Relaxed structures: MgLa2Y

In MgLa2Y, every Mg atom was replaced by Al, Sc or Ag. Each began in the structure of MgLa2Y, and the atoms and the lattice relaxed within its symmetry.

MgLa2Y (P4/mmm), relaxed in optB88-vdW (VASP):
{"group": "P4/mmm", "cell": {"a": 5.801, "c": 3.848}, "sites": [["La", "2f", 0, 0.5, 0], ["Mg", "1b", 0, 0, 0.5], ["Y", "1d", 0.5, 0.5, 0.5]]}

MgLa2Y (P4/mmm), relaxed in OFR2 (VASP):
{"group": "P4/mmm", "cell": {"a": 5.778, "c": 3.859}, "sites": [["La", "2f", 0, 0.5, 0], ["Mg", "1b", 0, 0, 0.5], ["Y", "1d", 0.5, 0.5, 0.5]]}

MgLa2Y (P4/mmm), relaxed in r2SCAN (VASP):
{"group": "P4/mmm", "cell": {"a": 5.825, "c": 3.937}, "sites": [["La", "2f", 0, 0.5, 0], ["Mg", "1b", 0, 0, 0.5], ["Y", "1d", 0.5, 0.5, 0.5]]}

MgLa2Y (P4/mmm), relaxed in HSEsol (our DFT code):
{"group": "P4/mmm", "cell": {"a": 5.786, "c": 3.887}, "sites": [["La", "2f", 0, 0.5, 0], ["Mg", "1b", 0, 0, 0.5], ["Y", "1d", 0.5, 0.5, 0.5]]}

MgLa2Y (P4/mmm), relaxed in HSE06 (our DFT code):
{"group": "P4/mmm", "cell": {"a": 5.849, "c": 3.955}, "sites": [["La", "2f", 0, 0.5, 0], ["Mg", "1b", 0, 0, 0.5], ["Y", "1d", 0.5, 0.5, 0.5]]}

MgLa2Y (P4/mmm), relaxed in LDA (CP2K):
{"group": "P4/mmm", "cell": {"a": 5.727, "c": 3.77}, "sites": [["La", "2f", 0, 0.5, 0], ["Mg", "1b", 0, 0, 0.5], ["Y", "1d", 0.5, 0.5, 0.5]]}

AlLa2Y (P4/mmm), unstable to distortion according to a learned potential, relaxed in optB88-vdW (VASP):
{"group": "P4/mmm", "cell": {"a": 5.574, "c": 3.906}, "sites": [["Al", "1b", 0, 0, 0.5], ["La", "2f", 0, 0.5, 0], ["Y", "1d", 0.5, 0.5, 0.5]]}

AlLa2Y (P4/mmm), unstable to distortion according to a learned potential, relaxed in OFR2 (VASP):
{"group": "P4/mmm", "cell": {"a": 5.515, "c": 3.929}, "sites": [["Al", "1b", 0, 0, 0.5], ["La", "2f", 0, 0.5, 0], ["Y", "1d", 0.5, 0.5, 0.5]]}

AlLa2Y (P4/mmm), unstable to distortion according to a learned potential, relaxed in LDA (CP2K):
{"group": "P4/mmm", "cell": {"a": 5.466, "c": 3.823}, "sites": [["Al", "1b", 0, 0, 0.5], ["La", "2f", 0, 0.5, 0], ["Y", "1d", 0.5, 0.5, 0.5]]}

ScLa2Y (P4/mmm), unstable to distortion according to a learned potential, relaxed in optB88-vdW (VASP):
{"group": "P4/mmm", "cell": {"a": 5.76, "c": 3.873}, "sites": [["La", "2f", 0, 0.5, 0], ["Sc", "1b", 0, 0, 0.5], ["Y", "1d", 0.5, 0.5, 0.5]]}

ScLa2Y (P4/mmm), unstable to distortion according to a learned potential, relaxed in OFR2 (VASP):
{"group": "P4/mmm", "cell": {"a": 5.734, "c": 3.925}, "sites": [["La", "2f", 0, 0.5, 0], ["Sc", "1b", 0, 0, 0.5], ["Y", "1d", 0.5, 0.5, 0.5]]}

ScLa2Y (P4/mmm), unstable to distortion according to a learned potential, relaxed in r2SCAN (VASP):
{"group": "P4/mmm", "cell": {"a": 5.77, "c": 4.019}, "sites": [["La", "2f", 0, 0.5, 0], ["Sc", "1b", 0, 0, 0.5], ["Y", "1d", 0.5, 0.5, 0.5]]}

ScLa2Y (P4/mmm), unstable to distortion according to a learned potential, relaxed in HSEsol (our DFT code):
{"group": "P4/mmm", "cell": {"a": 5.676, "c": 4.063}, "sites": [["La", "2f", 0, 0.5, 0], ["Sc", "1b", 0, 0, 0.5], ["Y", "1d", 0.5, 0.5, 0.5]]}

ScLa2Y (P4/mmm), unstable to distortion according to a learned potential, relaxed in HSE06 (our DFT code):
{"group": "P4/mmm", "cell": {"a": 5.768, "c": 4.099}, "sites": [["La", "2f", 0, 0.5, 0], ["Sc", "1b", 0, 0, 0.5], ["Y", "1d", 0.5, 0.5, 0.5]]}

ScLa2Y (P4/mmm), unstable to distortion according to a learned potential, relaxed in LDA (CP2K):
{"group": "P4/mmm", "cell": {"a": 5.694, "c": 3.733}, "sites": [["La", "2f", 0, 0.5, 0], ["Sc", "1b", 0, 0, 0.5], ["Y", "1d", 0.5, 0.5, 0.5]]}

AgLa2Y (P4/mmm), unstable to distortion according to a learned potential, relaxed in optB88-vdW (VASP):
{"group": "P4/mmm", "cell": {"a": 5.709, "c": 3.707}, "sites": [["Ag", "1b", 0, 0, 0.5], ["La", "2f", 0, 0.5, 0], ["Y", "1d", 0.5, 0.5, 0.5]]}

AgLa2Y (P4/mmm), unstable to distortion according to a learned potential, relaxed in OFR2 (VASP):
{"group": "P4/mmm", "cell": {"a": 5.662, "c": 3.691}, "sites": [["Ag", "1b", 0, 0, 0.5], ["La", "2f", 0, 0.5, 0], ["Y", "1d", 0.5, 0.5, 0.5]]}

AgLa2Y (P4/mmm), unstable to distortion according to a learned potential, relaxed in r2SCAN (VASP):
{"group": "P4/mmm", "cell": {"a": 5.718, "c": 3.769}, "sites": [["Ag", "1b", 0, 0, 0.5], ["La", "2f", 0, 0.5, 0], ["Y", "1d", 0.5, 0.5, 0.5]]}

AgLa2Y (P4/mmm), unstable to distortion according to a learned potential, relaxed in HSEsol (our DFT code):
{"group": "P4/mmm", "cell": {"a": 5.659, "c": 3.767}, "sites": [["Ag", "1b", 0, 0, 0.5], ["La", "2f", 0, 0.5, 0], ["Y", "1d", 0.5, 0.5, 0.5]]}

AgLa2Y (P4/mmm), unstable to distortion according to a learned potential, relaxed in HSE06 (our DFT code):
{"group": "P4/mmm", "cell": {"a": 5.751, "c": 3.838}, "sites": [["Ag", "1b", 0, 0, 0.5], ["La", "2f", 0, 0.5, 0], ["Y", "1d", 0.5, 0.5, 0.5]]}

AgLa2Y (P4/mmm), unstable to distortion according to a learned potential, relaxed in LDA (CP2K):
{"group": "P4/mmm", "cell": {"a": 5.576, "c": 3.618}, "sites": [["Ag", "1b", 0, 0, 0.5], ["La", "2f", 0, 0.5, 0], ["Y", "1d", 0.5, 0.5, 0.5]]}

AlLa2Y (P4/mmm), held on the lattice of MgLa2Y, relaxed in PBEsol (our DFT code):
{"group": "P4/mmm", "cell": {"a": 5.739, "c": 3.804}, "sites": [["Al", "1b", 0, 0, 0.5], ["La", "2f", 0, 0.5, 0], ["Y", "1d", 0.5, 0.5, 0.5]]}

AlLa2Y (P4/mmm), held on the lattice of MgLa2Y, relaxed in optB88-vdW (VASP):
{"group": "P4/mmm", "cell": {"a": 5.801, "c": 3.848}, "sites": [["Al", "1b", 0, 0, 0.5], ["La", "2f", 0, 0.5, 0], ["Y", "1d", 0.5, 0.5, 0.5]]}

AlLa2Y (P4/mmm), held on the lattice of MgLa2Y, relaxed in OFR2 (VASP):
{"group": "P4/mmm", "cell": {"a": 5.778, "c": 3.859}, "sites": [["Al", "1b", 0, 0, 0.5], ["La", "2f", 0, 0.5, 0], ["Y", "1d", 0.5, 0.5, 0.5]]}

AlLa2Y (P4/mmm), held on the lattice of MgLa2Y, relaxed in r2SCAN (VASP):
{"group": "P4/mmm", "cell": {"a": 5.825, "c": 3.937}, "sites": [["Al", "1b", 0, 0, 0.5], ["La", "2f", 0, 0.5, 0], ["Y", "1d", 0.5, 0.5, 0.5]]}

AlLa2Y (P4/mmm), held on the lattice of MgLa2Y, relaxed in HSEsol (our DFT code):
{"group": "P4/mmm", "cell": {"a": 5.786, "c": 3.887}, "sites": [["Al", "1b", 0, 0, 0.5], ["La", "2f", 0, 0.5, 0], ["Y", "1d", 0.5, 0.5, 0.5]]}

AlLa2Y (P4/mmm), held on the lattice of MgLa2Y, relaxed in HSE06 (our DFT code):
{"group": "P4/mmm", "cell": {"a": 5.85, "c": 3.954}, "sites": [["Al", "1b", 0, 0, 0.5], ["La", "2f", 0, 0.5, 0], ["Y", "1d", 0.5, 0.5, 0.5]]}

AlLa2Y (P4/mmm), held on the lattice of MgLa2Y, relaxed in LDA (CP2K):
{"group": "P4/mmm", "cell": {"a": 5.727, "c": 3.77}, "sites": [["Al", "1b", 0, 0, 0.5], ["La", "2f", 0, 0.5, 0], ["Y", "1d", 0.5, 0.5, 0.5]]}
